Relaxed structures: HfSeH2

Sheets with different numbers of (0001) layers were taken from layered HfSeH2, stacked as in the bulk. Indices refer to the conventional cell of the ordered crystal (R-3m). Each sheet stands free in vacuum, and its atoms and in-plane lattice relaxed.

A sheet of HfSeH2 (R-3m), 1 layer, relaxed in HSE06+D3 (VASP):
8
Lattice="3.4578 0 0 -1.7289 2.9945 0 0 0 19.63" pbc="T T F"
Se 1.729 0.998 6.566
Hf 0 0 8.289
H 0 1.996 8.575
H 1.729 0.998 9.29
H 0 0 10.34
H 0 1.996 11.055
Hf 1.729 0.998 11.341
Se 0 0 13.064

A sheet of HfSeH2 (R-3m), 1 layer, relaxed in rVV10 (our DFT code):
8
Lattice="3.5233 0 0 -1.7617 3.0513 0 0 0 19.63" pbc="T T F"
Se 1.762 1.017 6.498
Hf 0 0 8.265
H 0 2.034 8.536
H 1.762 1.017 9.29
H 0 0 10.34
H 0 2.034 11.094
Hf 1.762 1.017 11.365
Se 0 0 13.132

A sheet of HfSeH2 (R-3m), 1 layer, relaxed in r2SCAN+D3(BJ) (our DFT code):
8
Lattice="3.479 0 0 -1.7395 3.0129 0 0 0 19.63" pbc="T T F"
Se 1.739 1.004 6.553
Hf 0 0 8.283
H 0 2.009 8.563
H 1.739 1.004 9.296
H 0 0 10.334
H 0 2.009 11.067
Hf 1.739 1.004 11.347
Se 0 0 13.077

A sheet of HfSeH2 (R-3m), 2 layers, relaxed in HSE06+D3 (VASP):
16
Lattice="3.457 0 0 -1.7285 2.9938 0 0 0 29.3956" pbc="T T F"
Se 1.728 0.998 6.57
Hf 0 0 8.293
H 0 1.996 8.582
H 1.728 0.998 9.293
H 0 0 10.344
H 0 1.996 11.057
Hf 1.728 0.998 11.344
Se 0 0 13.063
Se 0 1.996 16.332
Hf 1.728 0.998 18.052
H 0 0 18.339
H 0 1.996 19.052
H 1.728 0.998 20.102
H 0 0 20.814
Hf 0 1.996 21.102
Se 1.728 0.998 22.825

A sheet of HfSeH2 (R-3m), 2 layers, relaxed in rVV10 (our DFT code):
16
Lattice="3.5245 0 0 -1.7622 3.0523 0 0 0 29.3956" pbc="T T F"
Se 1.762 1.017 6.495
Hf 0 0 8.261
H 0 2.035 8.534
H 1.762 1.017 9.286
H 0 0 10.336
H 0 2.035 11.089
Hf 1.762 1.017 11.362
Se 0 0 13.127
Se 0 2.035 16.268
Hf 1.762 1.017 18.034
H 0 0 18.306
H 0 2.035 19.06
H 1.762 1.017 20.109
H 0 0 20.862
Hf 0 2.035 21.135
Se 1.762 1.017 22.901

A sheet of HfSeH2 (R-3m), 2 layers, relaxed in r2SCAN+D3(BJ) (our DFT code):
16
Lattice="3.478 0 0 -1.739 3.012 0 0 0 29.3956" pbc="T T F"
Se 1.739 1.004 6.569
Hf 0 0 8.3
H 0 2.008 8.58
H 1.739 1.004 9.311
H 0 0 10.35
H 0 2.008 11.082
Hf 1.739 1.004 11.362
Se 0 0 13.091
Se 0 2.008 16.305
Hf 1.739 1.004 18.033
H 0 0 18.314
H 0 2.008 19.045
H 1.739 1.004 20.084
H 0 0 20.816
Hf 0 2.008 21.096
Se 1.739 1.004 22.826

A sheet of HfSeH2 (R-3m), 3 layers, relaxed in HSE06+D3 (VASP):
24
Lattice="3.4569 0 0 -1.7285 2.9938 0 0 0 39.1612" pbc="T T F"
Se 1.728 0.998 6.575
Hf 0 0 8.297
H 0 1.996 8.585
H 1.728 0.998 9.297
H 0 0 10.348
H 0 1.996 11.061
Hf 1.728 0.998 11.347
Se 0 0 13.067
Se 0 1.996 16.338
Hf 1.728 0.998 18.057
H 0 0 18.345
H 0 1.996 19.056
H 1.728 0.998 20.106
H 0 0 20.816
Hf 0 1.996 21.104
Se 1.728 0.998 22.823
Se 0 0 26.095
Hf 0 1.996 27.814
H 1.728 0.998 28.101
H 0 0 28.814
H 0 1.996 29.864
H 1.728 0.998 30.576
Hf 0 0 30.864
Se 0 1.996 32.587

A sheet of HfSeH2 (R-3m), 3 layers, relaxed in rVV10 (our DFT code):
24
Lattice="3.525 0 0 -1.7625 3.0527 0 0 0 39.1612" pbc="T T F"
Se 1.762 1.018 6.494
Hf 0 0 8.26
H 0 2.035 8.532
H 1.762 1.018 9.285
H 0 0 10.335
H 0 2.035 11.088
Hf 1.762 1.018 11.36
Se 0 0 13.126
Se 0 2.035 16.265
Hf 1.762 1.018 18.031
H 0 0 18.304
H 0 2.035 19.056
H 1.762 1.018 20.105
H 0 0 20.857
Hf 0 2.035 21.131
Se 1.762 1.018 22.896
Se 0 0 26.035
Hf 0 2.035 27.801
H 1.762 1.018 28.073
H 0 0 28.827
H 0 2.035 29.876
H 1.762 1.018 30.629
Hf 0 0 30.902
Se 0 2.035 32.668

A sheet of HfSeH2 (R-3m), 3 layers, relaxed in r2SCAN+D3(BJ) (our DFT code):
24
Lattice="3.4774 0 0 -1.7387 3.0115 0 0 0 39.1612" pbc="T T F"
Se 1.739 1.004 6.566
Hf 0 0 8.297
H 0 2.008 8.577
H 1.739 1.004 9.308
H 0 0 10.347
H 0 2.008 11.079
Hf 1.739 1.004 11.36
Se 0 0 13.089
Se 0 2.008 16.32
Hf 1.739 1.004 18.05
H 0 0 18.33
H 0 2.008 19.061
H 1.739 1.004 20.1
H 0 0 20.831
Hf 0 2.008 21.112
Se 1.739 1.004 22.841
Se 0 0 26.073
Hf 0 2.008 27.802
H 1.739 1.004 28.083
H 0 0 28.814
H 0 2.008 29.853
H 1.739 1.004 30.585
Hf 0 0 30.865
Se 0 2.008 32.595
